Relaxed structures: NiCu2

In NiCu2, every Cu atom was replaced by Ru, Ag or Ir. Each began in the structure of NiCu2, and the atoms and the lattice relaxed within its symmetry.

NiRu2 (Immm), relaxed in PBEsol (GPAW):
{"group": "Immm", "cell": {"a": 2.647, "b": 3.629, "c": 7.753}, "sites": [["Ni", "2a", 0, 0, 0], ["Ru", "4i", 0, 0, 0.3331]]}

NiRu2 (Immm), relaxed in LDA (VASP):
{"group": "Immm", "cell": {"a": 2.634, "b": 3.604, "c": 7.703}, "sites": [["Ni", "2a", 0, 0, 0], ["Ru", "4i", 0, 0, 0.3334]]}

NiAg2 (Immm), relaxed in r2SCAN (VASP):
{"group": "Immm", "cell": {"a": 2.797, "b": 3.739, "c": 8.562}, "sites": [["Ag", "4i", 0, 0, 0.3403], ["Ni", "2a", 0, 0, 0]]}

NiAg2 (Immm), relaxed in LDA (VASP):
{"group": "Immm", "cell": {"a": 2.739, "b": 3.68, "c": 8.338}, "sites": [["Ag", "4i", 0, 0, 0.3396], ["Ni", "2a", 0, 0, 0]]}

NiIr2 (Immm), relaxed in LDA (VASP):
{"group": "Immm", "cell": {"a": 2.684, "b": 3.66, "c": 7.793}, "sites": [["Ir", "4i", 0, 0, 0.3349], ["Ni", "2a", 0, 0, 0]]}

NiAg2 (Immm), held on the lattice of NiCu2, relaxed in r2SCAN (VASP):
{"group": "Immm", "cell": {"a": 2.501, "b": 3.537, "c": 7.508}, "sites": [["Ag", "4i", 0, 0, 0.3371], ["Ni", "2a", 0, 0, 0]]}

NiAg2 (Immm), held on the lattice of NiCu2, relaxed in PBEsol (GPAW):
{"group": "Immm", "cell": {"a": 2.496, "b": 3.534, "c": 7.499}, "sites": [["Ag", "4i", 0, 0, 0.337], ["Ni", "2a", 0, 0, 0]]}

NiAg2 (Immm), held on the lattice of NiCu2, relaxed in LDA (VASP):
{"group": "Immm", "cell": {"a": 2.465, "b": 3.484, "c": 7.398}, "sites": [["Ag", "4i", 0, 0, 0.3371], ["Ni", "2a", 0, 0, 0]]}
